Computed properties of WTa3SeTe7 (Pm)

This crystal was derived from WMo3SeTe7 (Pm; itself made from MoTe2 by substitution) by replacing Mo by Ta.

Structure relaxed by r2SCAN+rVV10 in the program VASP. Also run on that structure: LDA (GPAW). Relaxed separately: rev-vdW-DF2 (VASP).

Computing times, on virtual CPUs of a shared Intel Xeon server
Method | k-points | One run
r2SCAN+rVV10 (VASP) | 5×9×2 | not given
rev-vdW-DF2 (VASP) | 5×9×2 | not given
LDA (GPAW) | 5×9×2 | 3.5 min on 4 CPUs
MS2 (GPAW) | 5×9×2 | 4.6 min on 8 CPUs
One run is the wall time to compute the 12-atom cell from scratch, at fixed geometry with those k-points, plus any analysis of its bands, orbitals and charges, which differs between methods.

The density of states is a broadened average over interpolated bands, and can be 20% or more from the value at the Fermi level itself.

Property | r2SCAN+rVV10 | rev-vdW-DF2 | LDA
Formation energy (eV/atom) | −0.346 | −0.290 | n/a
Volume per atom (Å³) | 25.95 | 25.64 | n/a
Density of states within 0.4 eV of E_F (states/eV per atom) | 0.49 | 0.52 | 0.54

It has no band gap in r2SCAN+rVV10, and the states at the Fermi level are mainly Ta d and Te p.

The crystal is monoclinic (Pm). Its primitive cell in POSCAR format:
WTa3SeTe7
1.0
6.5188 0 0.1315
0 3.519 0
-0.1532 0 13.5706
Se Ta Te W
1 3 7 1
Direct
0.4136 0.5 0.908
0.8092 0.5 0.99
0.69 0 0.4959
0.3203 0.5 0.5066
0.5619 0 0.1054
0.9224 0 0.8424
0.077 0.5 0.1456
0.4266 0 0.658
0.585 0.5 0.3459
0.932 0.5 0.6077
0.0787 0 0.3945
0.1834 0 0